Orthorhombic Mo2W2Ir2PtAg from first principles

This crystal was built from Mo4Ir2PtAg (Pmm2; itself made from MoPt by substitution) by making a 1 + 1 superlattice of Mo and W (010) planes (on the ordered crystal's own axes).

Method
r2SCAN: meta-GGA DFT (VASP), gave the structure
SevenNet-0: machine-learned potential, relaxed for itself

Computing times, on virtual CPUs of a shared Intel Xeon server
Method | k-points | One run
r2SCAN (VASP) | 15×9×4 | not given
r2SCAN (GPAW) | 15×9×4 | 4.9 min on 8 CPUs
rSCAN (VASP) | 15×9×4 | not given
SevenNet-0 | n/a | under 1 s on 1 CPU
One run is the wall time to compute the 8-atom cell from scratch, at fixed geometry with those k-points, plus any analysis of its bands, orbitals and charges, which differs between methods.

The density of states is a broadened average over interpolated bands, and can be 20% or more from the value at the Fermi level itself.

Structure
The crystal is orthorhombic (Pmm2). Its primitive cell in POSCAR format:
Mo2W2Ir2PtAg
1.0
-2.7589 0 0
0 0 -4.4764
0 -9.8515 0
W Mo Ag Ir Pt
2 2 1 2 1
Direct
0 0 0.923
0 0 0.413
0 0.5 0.5809
0 0.5 0.0827
0.5 0 0.6698
0.5 0.5 0.8353
0.5 0 0.1634
0.5 0.5 0.3318

Properties
Property | r2SCAN | SevenNet-0
Formation energy (eV/atom) | −0.070 | −0.149
Volume per atom (Å³) | 15.21 | 15.56
Bulk modulus (GPa) | n/a | 314
Density of states within 0.4 eV of E_F (states/eV per atom) | 0.54 | n/a

It has no band gap in r2SCAN.

Stability
At 0 K, SevenNet-0 finds it unstable, with imaginary vibration in a supercell of 64 atoms (down to 42i cm⁻¹).